Relaxed structures: WMoGe2Si2

Films of WMoGe2Si2 with (010) faces were cut to different thicknesses. Each has the bulk's composition, and bare surfaces. Indices refer to the conventional cell of the ordered crystal (Amm2). The in-plane lattice was held at the bulk's, and all atoms relaxed.

WMoGe2Si2 (Amm2), relaxed in PBEsol:
{"group": "Amm2", "cell": {"a": 4.594, "b": 4.6, "c": 7.998}, "sites": [["Ge", "2a", 0, 0, 0.3357], ["Ge", "2b", 0.5, 0, 0.1639], ["Mo", "2a", 0, 0, 0.9957], ["Si", "2a", 0, 0, 0.6641], ["Si", "2b", 0.5, 0, 0.8364], ["W", "2b", 0.5, 0, 0.5043]]}

The (010) surface of WMoGe2Si2 (Amm2), 4.6 Å film, relaxed in r2SCAN:
12
Lattice="7.9938 0 0 0 4.6158 0 0 0 15.2998" pbc="T T F"
Ge 5.207 2.308 6.124
Ge 6.835 0 6.297
Mo 3.914 0 6.532
Si 2.59 2.308 6.477
Si 1.365 0 6.763
W 0.074 2.308 6.803
Si 5.362 0 8.537
W 4.071 2.308 8.497
Mo 7.911 0 8.768
Si 6.587 2.308 8.823
Ge 2.838 0 9.003
Ge 1.21 2.308 9.175

The (010) surface of WMoGe2Si2 (Amm2), 4.6 Å film, relaxed in PBEsol:
12
Lattice="7.9981 0 0 0 4.5939 0 0 0 15.2998" pbc="T T F"
Ge 5.256 2.297 6.156
Ge 6.795 0 6.304
Si 2.596 2.297 6.474
Mo 3.926 0 6.564
Si 1.36 0 6.72
W 0.063 2.297 6.799
W 4.062 2.297 8.501
Si 5.359 0 8.58
Mo 7.925 0 8.735
Si 6.595 2.297 8.826
Ge 2.796 0 8.995
Ge 1.257 2.297 9.144

The (010) surface of WMoGe2Si2 (Amm2), 6.9 Å film, relaxed in r2SCAN:
18
Lattice="7.9938 0 0 0 4.6158 0 0 0 17.5995" pbc="T T F"
Ge 6.813 0 6.295
Ge 5.184 2.308 6.314
Si 1.324 0 6.523
Si 2.669 2.308 6.529
Mo 3.946 0 6.645
W 0.046 2.308 6.653
Ge 2.675 0 8.8
Si 5.322 0 8.8
Mo 7.953 0 8.8
Ge 1.324 2.308 8.8
W 4.042 2.308 8.8
Si 6.668 2.308 8.8
W 0.046 2.308 10.947
Mo 3.946 0 10.954
Si 1.324 0 11.076
Si 2.669 2.308 11.07
Ge 6.813 0 11.305
Ge 5.184 2.308 11.285

The (010) surface of WMoGe2Si2 (Amm2), 6.9 Å film, relaxed in PBEsol:
18
Lattice="7.9981 0 0 0 4.5939 0 0 0 17.5995" pbc="T T F"
Ge 6.768 0 6.33
Ge 5.229 2.297 6.337
Si 1.319 0 6.527
Si 2.676 2.297 6.534
Mo 3.954 0 6.656
W 0.041 2.297 6.661
Ge 2.674 0 8.8
Si 5.334 0 8.8
Mo 7.959 0 8.8
Ge 1.329 2.297 8.8
W 4.047 2.297 8.8
Si 6.668 2.297 8.8
Mo 3.954 0 10.944
W 0.041 2.297 10.938
Si 1.319 0 11.073
Si 2.676 2.297 11.065
Ge 6.768 0 11.27
Ge 5.229 2.297 11.262

The (010) surface of WMoGe2Si2 (Amm2), 9.2 Å film, relaxed in r2SCAN:
24
Lattice="7.9938 0 0 0 4.6158 0 0 0 19.8993" pbc="T T F"
Ge 6.846 0 6.265
Ge 5.158 2.308 6.289
Si 2.65 2.308 6.548
Si 1.341 0 6.552
Mo 3.917 0 6.615
W 0.074 2.308 6.618
Si 5.32 0 8.71
Si 6.671 2.308 8.713
Ge 2.675 0 8.836
Mo 7.959 0 8.811
Ge 1.318 2.308 8.839
W 4.032 2.308 8.804
Mo 3.962 0 11.088
Ge 6.672 0 11.063
W 0.036 2.308 11.095
Ge 5.315 2.308 11.06
Si 1.324 0 11.189
Si 2.675 2.308 11.187
Si 5.337 0 13.348
Mo 7.914 0 13.284
W 4.071 2.308 13.281
Si 6.647 2.308 13.352
Ge 2.849 0 13.634
Ge 1.161 2.308 13.61

The (010) surface of WMoGe2Si2 (Amm2), 9.2 Å film, relaxed in PBEsol:
24
Lattice="7.9981 0 0 0 4.5939 0 0 0 19.8993" pbc="T T F"
Ge 6.807 0 6.299
Ge 5.202 2.297 6.321
Si 1.335 0 6.556
Mo 3.926 0 6.63
W 0.069 2.297 6.63
Si 2.658 2.297 6.553
Si 5.327 0 8.72
Si 6.673 2.297 8.723
Ge 2.672 0 8.838
Mo 7.964 0 8.82
Ge 1.322 2.297 8.84
W 4.033 2.297 8.811
Mo 3.965 0 11.08
Ge 6.671 0 11.061
W 0.034 2.297 11.088
Ge 5.321 2.297 11.059
Si 1.328 0 11.18
Si 2.674 2.297 11.176
Si 5.334 0 13.344
Mo 7.925 0 13.269
W 4.068 2.297 13.269
Si 6.657 2.297 13.347
Ge 2.808 0 13.6
Ge 1.203 2.297 13.579
